Relaxed structures: Mg2CdZnTe4

The Mg and Cd atoms of Mg2CdZnTe4 were arranged in different patterns on the sites that they share. All patterns used one cell of 16 atoms with 6 of these sites, and the atoms and the lattice relaxed.

Mg2CdZnTe4 (Pm), Pm order with 46% unlike pairs, relaxed in PBE:
{"group": "Pm", "cell": {"a": 7.477, "b": 4.55, "c": 7.91, "beta": 90.06}, "sites": [["Cd", "1b", 0.5037, 0.5, 0.1704], ["Mg", "1a", 0.501, 0, 0.6645], ["Mg", "1b", 0.9998, 0.5, 0.8317], ["Te", "1a", 0.3589, 0, 0.3372], ["Te", "1a", 0.8777, 0, 0.6552], ["Te", "1b", 0.376, 0.5, 0.8311], ["Te", "1b", 0.887, 0.5, 0.176], ["Zn", "1a", 0.9992, 0, 0.3338]]}

Mg2CdZnTe4 (Pm), Pm order with 62% unlike pairs, relaxed in PBE:
{"group": "Pm", "cell": {"a": 7.475, "b": 4.553, "c": 7.909, "beta": 90.0}, "sites": [["Cd", "1a", 0.5019, 0, 0.6617], ["Mg", "1b", 0.5023, 0.5, 0.1718], ["Mg", "1b", 0.999, 0.5, 0.8344], ["Te", "1a", 0.3601, 0, 0.3282], ["Te", "1a", 0.8841, 0, 0.6548], ["Te", "1b", 0.375, 0.5, 0.8396], ["Te", "1b", 0.8812, 0.5, 0.1773], ["Zn", "1a", 0.9998, 0, 0.3323]]}

Mg2CdZnTe4 (Cm), relaxed in PBE:
{"group": "Cm", "cell": {"a": 14.951, "b": 9.091, "c": 10.879, "beta": 133.3}, "sites": [["Cd", "2a", 0.3348, 0, 0.1673], ["Cd", "2a", 0.4154, 0.5, 0.8289], ["Mg", "2a", 0.3325, 0.5, 0.1656], ["Mg", "2a", 0.4158, 0, 0.8291], ["Mg", "4b", 0.1684, 0.2494, 0.337], ["Te", "2a", 0.0219, 0, 0.1685], ["Te", "2a", 0.0249, 0.5, 0.1646], ["Te", "2a", 0.1028, 0.5, 0.823], ["Te", "2a", 0.103, 0, 0.821], ["Te", "4b", 0.2625, 0.2468, 0.6652], ["Te", "4b", 0.3619, 0.2528, 0.3471], ["Zn", "4b", 0.0834, 0.2508, 0.6666]]}
